Crystal record: Nd2Ru2Al2C (C2/m)

Nd2Ru2Al2C was modelled from La2Ru2Al2C (C2/m) by replacing La by Nd.

We optimised the atoms and lattice with plane-wave PBEsol in our DFT code, keeping the symmetry. We then ran the hybrid HSE03 (our DFT code) on the result. For comparison we relaxed it with the machine-learned potential PET-OMat-S.

Computing times, on virtual CPUs of a shared AMD EPYC server
Method | k-points | One run
PBEsol (our DFT code) | 10×10×7 | 1.8 min on 6 CPUs
v2-sregTM (VASP) | 10×10×7 | not given
HSE03 (our DFT code) | 8×8×6 | 18 min on 12 CPUs
PET-OMat-S | n/a | under 1 s on 1 CPU
One run is the wall time to compute the 7-atom cell from scratch, at fixed geometry with those k-points, plus any analysis of its bands, orbitals and charges, which differs between methods.

The formation energy's elemental references include diamond-cubic C. PBEsol: Without U the 4f levels lie too near the Fermi level. HSE03: An open 4f shell can settle in one of several states, which need not be the lowest. HSE03 tends to make a metal's bands too wide and its moments too large, so a GGA is often nearer to measurement. HSE03 is the screened hybrid HSE with about the range that was first printed for it, which is shorter than HSE06's. The density of states is a broadened average over interpolated bands, and can be 20% or more from the value at the Fermi level itself. The spins were started parallel, and another order may lie lower.

Property | Method and value
Formation energy (eV/atom) | PBEsol gives −0.411, PET-OMat-S gives −0.496
Spin moment per atom (μB) | PBEsol gives 0.96, HSE03 gives 0.91
Volume per atom (Å³) | PBEsol gives 18.53, PET-OMat-S gives 19.45
Bulk modulus (GPa) | PET-OMat-S gives 91
Density of states at E_F (states/eV per atom) | PBEsol gives 1.69, HSE03 gives 0.45

It has no band gap in PBEsol, and the states at the Fermi level are mainly Nd f. It has none in HSE03 either.

At 0 K, PET-OMat-S finds no imaginary vibration in a supercell of 56 atoms.

The crystal is monoclinic (C2/m). Its primitive cell in fractional coordinates:
a, b, c = 5.849, 5.849, 7.297 Å; α, β, γ = 126.32°, 126.32°, 42.26°
C 0 0 0
Al 0.1593 0.1593 0.6059
Al 0.8407 0.8407 0.3941
Ru 0.1969 0.1969 0.3038
Ru 0.8031 0.8031 0.6962
Nd 0.4416 0.4416 0.1676
Nd 0.5584 0.5584 0.8324